Relaxed structures: In2AlSb3

The amount of Ge in In2AlSb3 was varied, by putting it in place of one In atom (site 2 of 2) in cells of 24 and 12 atoms. In each cell the atoms and the lattice relaxed.

Ge substituting for In (site 2 of 2) in In2AlSb3 (P3m1), 12.5% Ge, relaxed in r2SCAN (VASP):
{"group": "P3m1", "cell": {"a": 9.097, "c": 11.078}, "sites": [["Al", "1b", "1/3", "2/3", 0.3309], ["Al", "3d", 0.3326, 0.1663, 0.3372], ["Ge", "1a", 0, 0, 0.6633], ["In", "1c", "2/3", "1/3", 0.0097], ["In", "3d", 0.1655, 0.3311, 0.0021], ["In", "3d", 0.5011, 0.0022, 0.6602], ["Sb", "1a", 0, 0, 0.4148], ["Sb", "1b", "1/3", "2/3", 0.0887], ["Sb", "1c", "2/3", "1/3", 0.7539], ["Sb", "3d", 0.0008, 0.5004, 0.4046], ["Sb", "3d", 0.1632, 0.3264, 0.7462], ["Sb", "3d", 0.331, 0.1655, 0.096]]}

Ge substituting for In (site 2 of 2) in In2AlSb3 (P3m1), 12.5% Ge, relaxed in PBEsol (VASP):
{"group": "P3m1", "cell": {"a": 9.066, "c": 11.003}, "sites": [["Al", "1b", "1/3", "2/3", 0.3301], ["Al", "3d", 0.3323, 0.1661, 0.3385], ["Ge", "1a", 0, 0, 0.6646], ["In", "1c", "2/3", "1/3", 0.0115], ["In", "3d", 0.1652, 0.3304, 0.0018], ["In", "3d", 0.5016, 0.0032, 0.6597], ["Sb", "1a", 0, 0, 0.4167], ["Sb", "1b", "1/3", "2/3", 0.0866], ["Sb", "1c", "2/3", "1/3", 0.7549], ["Sb", "3d", 0.001, 0.5005, 0.4036], ["Sb", "3d", 0.1632, 0.3263, 0.7454], ["Sb", "3d", 0.3304, 0.1652, 0.0962]]}

Ge substituting for In (site 2 of 2) in In2AlSb3 (P3m1), 25% Ge, relaxed in r2SCAN (VASP):
12
Lattice="2.2839 -3.9558 0 -4.5678 0 0 0 0 -21.6923" pbc="T T T"
Sb 0 0 -19.018
In 0 -2.637 -18.03
Sb 0 -2.637 -15.185
Al -2.284 -1.319 -14.39
Sb -2.284 -1.319 -11.715
In 0 0 -10.728
Sb 0 0 -7.882
Ge 0 -2.637 -7.251
Sb 0 -2.637 -4.57
Al -2.284 -1.319 -3.818
Sb -2.284 -1.319 -1.147
In 0 0 -0.152

Ge substituting for In (site 2 of 2) in In2AlSb3 (P3m1), 25% Ge, relaxed in PBEsol (VASP):
12
Lattice="2.2748 -3.9401 0 -4.5496 0 0 0 0 -21.5609" pbc="T T T"
Sb 0 0 -18.902
In 0 -2.627 -17.922
Sb 0 -2.627 -15.092
Al -2.275 -1.313 -14.307
Sb -2.275 -1.313 -11.638
In 0 0 -10.661
Sb 0 0 -7.832
Ge 0 -2.627 -7.21
Sb 0 -2.627 -4.54
Al -2.275 -1.313 -3.802
Sb -2.275 -1.313 -1.137
In 0 0 -0.152
